TaTiSiGe (Pm)

TaTiSiGe was built from ZrTiSiGe (Pm; itself made from TiSi by substitution) by replacing Zr by Ta.

The geometry is from LDA (GPAW, 550 eV cutoff) under symmetry constraints. Values from the machine-learned potential SevenNet-0 follow a separate relaxation.

Computing times, on virtual CPUs of a shared server
Method | k-points | One run
LDA (GPAW) | 7×10×5 | 2.1 min on 6 CPUs
r2SCAN+rVV10 (VASP) | 7×10×5 | not given
SevenNet-0 | n/a | under 1 s on 1 CPU
One run is the wall time to compute the 8-atom cell from scratch, at fixed geometry with those k-points, plus any analysis of its bands, orbitals and charges, which differs between methods.

The density of states is a broadened average over interpolated bands, and can be 20% or more from the value at the Fermi level itself.

{"space_group": "Pm (No. 6)", "abc_angstrom": [5.01, 3.695, 6.474], "angles": [90, 90.37, 90], "sites": [["Si", "1a", 0.3474, 0, 0.1966], ["Si", "1b", 0.855, 0.5, 0.794], ["Ti", "1a", 0.0636, 0, 0.5769], ["Ti", "1b", 0.33, 0.5, 0.9297], ["Ge", "1a", 0.5408, 0, 0.707], ["Ge", "1b", 0.0571, 0.5, 0.3031], ["Ta", "1b", 0.571, 0.5, 0.4211], ["Ta", "1a", 0.8292, 0, 0.0716]]}

Property | Method and value
Formation energy (eV/atom) | LDA gives −0.536, SevenNet-0 gives −0.573
Volume per atom (Å³) | LDA gives 14.98, SevenNet-0 gives 15.73
Bulk modulus (GPa) | SevenNet-0 gives 146
Density of states at E_F (states/eV per atom) | LDA gives 0.53

It has no band gap in LDA, and the states at the Fermi level are mainly Ti d and Ta d.

At 0 K, SevenNet-0 finds no imaginary vibration in a supercell of 64 atoms.